Magnetic moments of CrFeAl12 (Amm2)

The starting structure is that of MnFeAl12 (Amm2), with Mn replaced by Cr.

Method
VASP relaxed the atoms and the lattice in PBE, with PBE PAW potentials (Al, Cr_pv, Fe_pv), a 520 eV cutoff, Gaussian smearing of 0.1 eV and 3×6×6 k-points along the computed cell's own vectors. The spins are collinear and spin–orbit coupling is left out, so no moment has an orbital part. An atom's moment is the part within a sphere round it, so the atoms' moments needn't add up to the cell's.

Computing times, on virtual CPUs of a shared Intel Xeon server
Method | k-points | Work | Runs | Total CPU time
PBE (VASP) | 3×6×6 | 1 cell of 14 atoms, relaxed | 7 | 2.7 h
A total includes any relaxation, mostly from another method's geometry, and further runs for band edges, spin states, other properties or references, whose cells and meshes can differ.

The PBE formation energy is against the pure elements, each relaxed by the same method, and has no fitted corrections. In a test on known compounds, such values lay typically 0.05 eV per atom from measured enthalpies, and over 0.18 in one case of ten. It doesn't show whether the crystal is stable against other compounds.

Structure
The crystal is orthorhombic (Amm2). Its 14-atom cell in extended XYZ format, in Å:
14
Lattice="8.8524 0 0 0 3.7721 3.2373 0 -3.7721 3.2373" pbc="T T T"
Al 0 1.377 5.084
Al 4.426 1.383 1.373
Al 4.426 -1.383 1.373
Al 0 -1.377 5.084
Al 2.192 1.31 3.249
Al 6.661 1.31 3.249
Al 2.192 -1.31 3.249
Al 6.661 -1.31 3.249
Al 1.327 0 0.917
Al 3.105 0 5.573
Al 7.526 0 0.917
Al 5.747 0 5.573
Cr 4.426 0 3.491
Fe 0 0 2.942

Spin moments in μB, in the same order of atoms:
PBE: 0.00 0.00 0.00 0.00 0.00 0.00 0.00 0.00 0.00 0.00 0.00 0.00 0.00 0.00

Results
Net spin moment of the 14-atom cell: PBE gives 0.00 μB
Formation energy: PBE gives −0.147 eV/atom
Volume: PBE gives 15.44 Å³ per atom

In PBE the state given has no atom with a moment of 0.1 μB or more, and no gap or one of under 0.1 eV. Its spins started with sizes of 3 μB on Cr and 3 μB on Fe. The crystal was first relaxed from a start with parallel spins, and two other patterns of signs were then tried at that geometry. Both ended with much the same moments as the first. An order that wasn't tried may lie lower. The relaxation kept the symmetry of the atoms and their starting spins. Any distortions of under 0.02 Å were then averaged out.